Tetragonal NiCu2Li from first principles

This crystal was modelled from NiCu2Zn (P4/mmm) by replacing Zn by Li.

How was it computed?
Our DFT code relaxed the cell in LDA, with our DFT code's soft PAW datasets, plane waves to 420 eV, Gaussian smearing of 0.1 eV. A copy was also relaxed with the machine-learned potential PET-OMat-S, r2SCAN (our DFT code) and PBEsol (VASP).

Computing times, on virtual CPUs of a shared Intel Xeon (Granite Rapids) server
Method | k-points | One run
LDA (our DFT code) | 11×11×11 | 23 s on 1 CPU
PBEsol (VASP) | 11×11×11 | not given
r2SCAN (our DFT code) | 11×11×11 | 50 s on 1 CPU
PET-OMat-S | n/a | under 1 s on 1 CPU
One run is the wall time to compute the 4-atom cell from scratch, at fixed geometry with those k-points, plus any analysis of its bands, orbitals and charges, which differs between methods.

The density of states is a broadened average over interpolated bands, and can be 20% or more from the value at the Fermi level itself. The properties listed below are for a state with no moment on Ni. The Fermi velocity is from interpolated bands, which at times puts it 10 to 20% too low.

Where are the atoms?
The crystal is tetragonal (P4/mmm). Its primitive cell in extended XYZ format, in Å:
4
Lattice="3.5074 0 0 0 3.5074 0 0 0 3.4217" pbc="T T T"
Ni 0 0 0
Cu 0 1.754 1.711
Cu 1.754 0 1.711
Li 1.754 1.754 0

What is known of its stability?
At 0 K, LDA finds no imaginary vibration at the zone centre.

What does the calculation predict?
Property | Method and value
Formation energy (eV/atom) | LDA gives −0.017, PET-OMat-S gives −0.032, r2SCAN gives 0.032, PBEsol gives 0.011
Volume per atom (Å³) | LDA gives 10.52, PET-OMat-S gives 11.42, r2SCAN gives 11.12, PBEsol gives 11.05
Bulk modulus (GPa) | LDA gives 142, PET-OMat-S gives 109
Density of states at E_F (states/eV per atom) | LDA gives 0.45, r2SCAN gives 0.47, PBEsol gives 0.48
Shear modulus (GPa) | LDA gives 53, PET-OMat-S gives 43
Debye temperature from elasticity (K) | LDA gives 402, PET-OMat-S gives 369
Highest phonon at Γ (cm⁻¹) | LDA gives 472, PET-OMat-S gives 435, r2SCAN gives 455
Mean Fermi velocity (10⁵ m/s) | LDA gives 5.2, r2SCAN gives 5.0, PBEsol gives 4.9

It has no band gap in LDA.